Relaxed structures: WMo

Biaxial strain was applied to WMo in the (001) plane. Positive strain is tensile. Indices refer to the conventional cell of the ordered crystal (Cmmm). On the cubic axes of the simpler crystal in which Mo and W aren't told apart, (001) is of the type {110}. The atoms and the rest of the lattice relaxed, so that the only stress is the imposed one.

WMo (Cmmm), -1.5% biaxial strain in the (001) plane, relaxed in PBEsol (GPAW):
{"group": "Cmmm", "cell": {"a": 3.092, "b": 4.379, "c": 4.507}, "sites": [["Mo", "2a", 0, 0, 0], ["W", "2c", 0, 0.5, 0.5]]}

WMo (Cmmm), -3% biaxial strain in the (001) plane, relaxed in PBEsol (GPAW):
{"group": "Cmmm", "cell": {"a": 3.044, "b": 4.312, "c": 4.561}, "sites": [["Mo", "2a", 0, 0, 0], ["W", "2c", 0, 0.5, 0.5]]}

WMo (Cmmm), -4.5% biaxial strain in the (001) plane, relaxed in PBEsol (GPAW):
{"group": "Cmmm", "cell": {"a": 2.997, "b": 4.245, "c": 4.628}, "sites": [["Mo", "2a", 0, 0, 0], ["W", "2c", 0, 0.5, 0.5]]}

WMo (Cmmm), -4.5% biaxial strain in the (001) plane, other dimensions held, relaxed in PBEsol (GPAW):
{"group": "Cmmm", "cell": {"a": 2.997, "b": 4.245, "c": 4.447}, "sites": [["Mo", "2a", 0, 0, 0], ["W", "2c", 0, 0.5, 0.5]]}
